Relaxed structures: CuZn2GaTe4

In CuZn2GaTe4, one Te atom in 16 was replaced by Br, Sb or Bi. All runs used one cell of 32 atoms, in which the atoms and the lattice relaxed.

Br substituting for Te in CuZn2GaTe4 (I-42m), 1 in 16, relaxed in r2SCAN:
32
Lattice="6.0728 6.0728 0 -6.0913 6.0913 0.052 -0.0424 -6.0304 12.1456" pbc="T T T"
Cu -0.007 0.007 0.065
Ga -3.039 9.112 0.076
Te -1.511 1.511 1.514
Te -4.581 4.581 1.539
Te 1.48 4.592 1.463
Te -1.46 7.533 1.49
Zn 0.04 3.032 3.039
Zn 3.041 6.033 3.039
Zn -3.014 6.077 3.069
Zn -0.004 9.087 3.069
Te 1.604 1.553 4.532
Te 4.52 4.468 4.532
Te -1.527 4.506 4.617
Te 1.567 7.6 4.617
Cu 3.033 3.04 6.048
Cu -3.182 3.182 6.028
Ga -0.08 0.08 6.08
Ga -0.034 6.107 6.098
Te 4.516 1.556 7.55
Te 1.53 -1.53 7.588
Te 1.53 4.542 7.56
Br -1.756 1.756 7.874
Zn -0.026 -3.007 9.086
Zn 3.007 0.026 9.086
Zn -3.204 0.03 9.237
Zn -0.03 3.204 9.237
Te -1.533 -1.447 10.63
Te 1.447 1.533 10.63
Te -4.681 1.557 10.753
Te -1.557 4.681 10.753
Cu -0.042 0.042 12.11
Ga 2.977 3.096 12.153

Br substituting for Te in CuZn2GaTe4 (I-42m), 1 in 16, relaxed in PBEsol:
32
Lattice="6.0275 6.0275 0 -6.0454 6.0454 0.0491 -0.0399 -5.9876 12.0392" pbc="T T T"
Cu -0.007 0.007 0.054
Ga -3.014 9.042 0.079
Te -1.491 1.491 1.494
Te -4.561 4.561 1.525
Te 1.458 4.569 1.455
Te -1.44 7.467 1.49
Zn 0.032 3.011 3.012
Zn -2.997 6.027 3.048
Zn 3.016 5.995 3.012
Zn 0 9.025 3.048
Te 1.592 1.549 4.501
Te 4.478 4.436 4.501
Te -1.532 4.456 4.577
Te 1.572 7.56 4.577
Ga -0.077 0.077 6.04
Cu 3.008 3.019 5.999
Cu -3.105 3.105 6.026
Ga -0.037 6.064 6.035
Te 1.535 -1.535 7.514
Te 4.472 1.556 7.485
Te 1.528 4.5 7.483
Br -1.736 1.736 7.751
Zn -0.027 -2.981 9.006
Zn 2.981 0.027 9.006
Zn -3.177 0.031 9.139
Zn -0.031 3.177 9.139
Te -1.509 -1.422 10.533
Te 1.422 1.509 10.533
Te -4.651 1.538 10.651
Te -1.538 4.651 10.651
Cu -0.042 0.042 12.009
Ga 2.952 3.075 12.04

Br substituting for Te in CuZn2GaTe4 (I-42m), 1 in 16, relaxed in HSE06:
32
Lattice="6.0994 6.0994 0 -6.1197 6.1197 0.0507 -0.0402 -6.0593 12.2204" pbc="T T T"
Cu -0.006 0.006 0.077
Ga -3.056 9.156 0.072
Te -1.531 1.531 1.524
Te -4.587 4.587 1.546
Te 1.498 4.602 1.467
Te -1.481 7.581 1.484
Zn 0.042 3.047 3.056
Zn -3.027 6.113 3.08
Zn 3.053 6.057 3.056
Zn -0.013 9.127 3.08
Te 1.601 1.55 4.554
Te -1.52 4.547 4.639
Te 4.549 4.498 4.554
Te 1.553 7.62 4.639
Cu -3.206 3.206 6.042
Ga -0.071 0.071 6.123
Cu 3.043 3.056 6.082
Ga -0.034 6.133 6.138
Te 1.54 -1.54 7.644
Te 4.548 1.551 7.592
Te 1.522 4.577 7.613
Br -1.751 1.751 7.939
Zn -0.023 -3.029 9.144
Zn 3.029 0.023 9.144
Zn -3.215 0.034 9.298
Zn -0.034 3.215 9.298
Te -1.552 -1.473 10.697
Te 1.473 1.552 10.697
Te -4.691 1.572 10.826
Te -1.572 4.691 10.826
Cu -0.039 0.039 12.177
Ga 2.994 3.105 12.231

Sb substituting for Te in CuZn2GaTe4 (I-42m), 1 in 16, relaxed in r2SCAN:
32
Lattice="6.0616 6.0616 0 -6.0439 6.0439 0.0108 -0.0196 -6.042 12.1758" pbc="T T T"
Cu -0.004 0.004 0.031
Te -1.481 1.481 1.53
Te -4.551 4.551 1.508
Te 1.491 4.57 1.494
Te -1.464 7.526 1.479
Zn -3.009 6.056 3.039
Zn 0.006 9.071 3.039
Zn 0.031 3.02 3.059
Zn 3.042 6.031 3.059
Te 1.561 1.527 4.595
Te -1.523 4.513 4.598
Te 4.534 4.501 4.595
Te 1.548 7.585 4.598
Ga -0.084 0.084 6.124
Cu -3.043 3.043 6.074
Cu 3.021 3.04 6.086
Ga 0.017 6.044 6.123
Te 1.528 -1.528 7.575
Sb -1.605 1.605 7.597
Te 4.51 1.552 7.588
Te 1.556 4.505 7.608
Zn -0.002 -3.018 9.134
Zn 3.018 0.002 9.134
Zn -3.007 0.052 9.11
Zn -0.052 3.007 9.11
Te -1.503 -1.478 10.677
Te -4.589 1.473 10.707
Te 1.478 1.503 10.677
Te -1.473 4.589 10.707
Cu 0 0 12.158
Ga -3.034 3.034 12.171
Ga 3.033 3.029 12.177

Sb substituting for Te in CuZn2GaTe4 (I-42m), 1 in 16, relaxed in PBEsol:
32
Lattice="6.0143 6.0143 0 -5.9956 5.9956 0.0103 -0.0196 -5.9947 12.0932" pbc="T T T"
Cu -0.005 0.005 0.034
Te -1.459 1.459 1.526
Te -4.524 4.524 1.498
Te 1.47 4.544 1.484
Te -1.442 7.456 1.465
Zn 0.034 2.996 3.041
Zn -2.982 6.008 3.016
Zn 3.018 5.981 3.041
Zn 0.006 8.997 3.016
Te 1.56 1.523 4.567
Te -1.52 4.468 4.565
Te 4.492 4.454 4.567
Te 1.546 7.535 4.565
Cu -3.025 3.025 6.021
Cu 3 3.014 6.045
Ga -0.085 0.085 6.087
Ga 0.018 5.996 6.082
Te 1.525 -1.525 7.521
Sb -1.607 1.607 7.546
Te 4.464 1.55 7.538
Te 1.556 4.458 7.559
Zn -0.001 -2.993 9.07
Zn -2.987 0.048 9.05
Zn 2.993 0.001 9.07
Zn -0.048 2.987 9.05
Te -1.481 -1.457 10.602
Te -4.565 1.448 10.633
Te 1.457 1.481 10.602
Te -1.448 4.565 10.633
Cu 0.001 -0.001 12.074
Ga -3.009 3.009 12.085
Ga 3.012 3.002 12.095

Bi substituting for Te in CuZn2GaTe4 (I-42m), 1 in 16, relaxed in r2SCAN:
32
Lattice="6.0708 6.0708 0 -6.049 6.049 0.0185 -0.0292 -6.0415 12.2185" pbc="T T T"
Ga -3.002 3.002 0.02
Cu -0.008 0.008 0.056
Te -4.549 4.549 1.518
Te 1.498 4.573 1.5
Te -1.458 7.529 1.473
Te -1.481 1.481 1.559
Zn -3.004 6.066 3.037
Zn 0.005 9.074 3.037
Zn 0.043 3.022 3.074
Zn 3.049 6.028 3.074
Te 1.579 1.525 4.6
Te -1.514 4.529 4.606
Te 4.545 4.492 4.6
Te 1.542 7.584 4.606
Cu -3.118 3.118 6.027
Ga -0.08 0.08 6.111
Cu 3.03 3.04 6.102
Ga 0.013 6.058 6.151
Te 1.521 -1.521 7.611
Bi -1.64 1.64 7.642
Te 4.515 1.556 7.614
Te 1.562 4.509 7.625
Zn -0.014 -3.021 9.167
Zn -3.063 0.016 9.201
Zn 3.021 0.014 9.167
Zn -0.016 3.063 9.201
Te -1.508 -1.487 10.726
Te 1.487 1.508 10.726
Te -4.616 1.484 10.77
Te -1.484 4.616 10.77
Cu -0.001 0.001 12.199
Ga -3.043 3.043 12.225

Bi substituting for Te in CuZn2GaTe4 (I-42m), 1 in 16, relaxed in PBEsol:
32
Lattice="6.0184 6.0184 0 -6.0069 6.0069 0.0152 -0.0207 -5.9977 12.1352" pbc="T T T"
Ga -2.977 2.977 0.022
Cu -0.009 0.009 0.059
Te -4.526 4.526 1.505
Te 1.473 4.545 1.489
Te -1.443 7.461 1.454
Te -1.459 1.459 1.556
Zn -2.982 6.022 3.012
Zn -0.003 9 3.012
Zn 0.045 2.997 3.057
Zn 3.021 5.973 3.057
Te 1.577 1.517 4.572
Te 4.501 4.441 4.572
Te -1.514 4.487 4.567
Te 1.531 7.532 4.567
Cu -3.101 3.101 5.969
Ga -0.081 0.081 6.081
Cu 3.008 3.01 6.059
Ga 0.009 6.01 6.108
Te 1.519 -1.519 7.553
Te 4.469 1.55 7.563
Bi -1.647 1.647 7.584
Te 1.559 4.459 7.571
Zn -0.006 -2.998 9.1
Zn -3.036 0.012 9.142
Zn 2.998 0.006 9.1
Zn -0.012 3.036 9.142
Te -1.481 -1.468 10.65
Te -4.593 1.462 10.69
Te 1.468 1.481 10.65
Te -1.462 4.593 10.69
Cu 0.005 -0.005 12.114
Ga -3.019 3.019 12.134

Bi substituting for Te in CuZn2GaTe4 (I-42m), 1 in 16, relaxed in HSE06:
32
Lattice="6.1235 6.1235 0 -6.0605 6.0605 0.026 -0.0574 -6.0661 12.2618" pbc="T T T"
Ga -3.013 3.013 0.013
Cu -0.011 0.011 0.056
Te -4.545 4.545 1.529
Te 1.531 4.592 1.506
Te -1.45 7.573 1.491
Te -1.502 1.502 1.562
Zn -2.997 6.078 3.05
Zn 0.045 9.12 3.05
Zn 0.05 3.04 3.075
Zn 3.084 6.073 3.075
Te 1.583 1.529 4.613
Te 4.595 4.541 4.613
Te -1.491 4.553 4.642
Te 1.57 7.615 4.642
Ga -0.082 0.082 6.093
Cu -3.137 3.137 6.051
Cu 3.055 3.069 6.121
Ga 0.03 6.094 6.178
Te 4.552 1.572 7.643
Te 1.51 -1.51 7.65
Bi -1.614 1.614 7.702
Te 1.567 4.557 7.657
Zn -0.038 -3.035 9.206
Zn -3.113 0.008 9.232
Zn 3.035 0.038 9.206
Zn -0.008 3.113 9.232
Te -1.545 -1.501 10.77
Te -4.631 1.5 10.829
Te 1.501 1.545 10.77
Te -1.5 4.631 10.829
Cu -0.011 0.011 12.239
Ga -3.055 3.055 12.279
